Relaxed structures: Al4Se3Te3

In Al4Se3Te3, every Al atom was replaced by Sc or Ga. Each began in the structure of Al4Se3Te3, and the atoms and the lattice relaxed within its symmetry.

Ga4Se3Te3 (P2/m), held on the lattice of Al4Se3Te3, relaxed in PBE+D3(BJ) (GPAW):
{"group": "P2/m", "cell": {"a": 6.625, "b": 3.762, "c": 9.625, "beta": 91.1}, "sites": [["Ga", "2m", 0.3288, 0, 0.1986], ["Ga", "2n", 0.1511, 0.5, 0.8212], ["Se", "1a", 0, 0, 0], ["Se", "2n", 0.1633, 0.5, 0.324], ["Te", "1e", 0.5, 0.5, 0], ["Te", "2m", 0.3222, 0, 0.6527]]}
